Relaxed structures: HfSnO4

In HfSnO4, every Hf atom was replaced by Ti or Nb. Each began in the structure of HfSnO4, and the atoms and the lattice relaxed within its symmetry.

TiSnO4 (R-3m), held on the lattice of HfSnO4, relaxed in PBEsol (VASP):
{"group": "R-3m", "cell": {"a": 3.518, "c": 18.107}, "sites": [["O", "6c", 0, 0, 0.1212], ["O", "6c", 0, 0, 0.3712], ["Sn", "3b", 0, 0, 0.5], ["Ti", "3a", 0, 0, 0]]}
